Relaxed structures: CsCl

Films of CsCl with (110) faces were cut to different thicknesses. Each has the bulk's composition, and bare surfaces. The in-plane lattice was held at the bulk's, and all atoms relaxed.

The (110) surface of CsCl (Fm-3m), 7.5 Å film, relaxed in PBE (Quantum ESPRESSO):
6
Lattice="4.9949 0 0 0 7.0639 0 0 0 17.9984" pbc="T T F"
Cl 2.497 0 6.603
Cs 2.497 3.532 6.608
Cs 0 0 8.999
Cl 0 3.532 8.999
Cl 2.497 0 11.395
Cs 2.497 3.532 11.391

The (110) surface of CsCl (Fm-3m), 12.5 Å film, relaxed in PBE (Quantum ESPRESSO):
10
Lattice="4.9949 0 0 0 7.0639 0 0 0 22.9967" pbc="T T F"
Cl 2.497 0 6.62
Cs 2.497 3.532 6.608
Cl 0 3.532 8.935
Cs 0 0 8.952
Cl 2.497 0 11.498
Cs 2.497 3.532 11.498
Cs 0 0 14.045
Cl 0 3.532 14.061
Cl 2.497 0 16.377
Cs 2.497 3.532 16.389

The (110) surface of CsCl (Fm-3m), 17.5 Å film, relaxed in PBE (Quantum ESPRESSO):
14
Lattice="4.9949 0 0 0 7.0639 0 0 0 27.9951" pbc="T T F"
Cl 2.497 0 6.619
Cs 2.497 3.532 6.598
Cs 0 0 8.943
Cl 0 3.532 8.916
Cl 2.497 0 11.517
Cs 2.497 3.532 11.503
Cs 0 0 13.998
Cl 0 3.532 13.998
Cl 2.497 0 16.478
Cs 2.497 3.532 16.492
Cs 0 0 19.052
Cl 0 3.532 19.079
Cl 2.497 0 21.377
Cs 2.497 3.532 21.397

The (110) surface of CsCl (Fm-3m), 22.5 Å film, relaxed in PBE (Quantum ESPRESSO):
18
Lattice="4.9949 0 0 0 7.0639 0 0 0 32.9934" pbc="T T F"
Cl 2.497 0 6.613
Cs 2.497 3.532 6.59
Cs 0 0 8.937
Cl 0 3.532 8.905
Cl 2.497 0 11.516
Cs 2.497 3.532 11.496
Cs 0 0 13.99
Cl 0 3.532 13.979
Cl 2.497 0 16.497
Cs 2.497 3.532 16.497
Cs 0 0 19.004
Cl 0 3.532 19.014
Cl 2.497 0 21.477
Cs 2.497 3.532 21.498
Cs 0 0 24.056
Cl 0 3.532 24.088
Cl 2.497 0 26.38
Cs 2.497 3.532 26.404
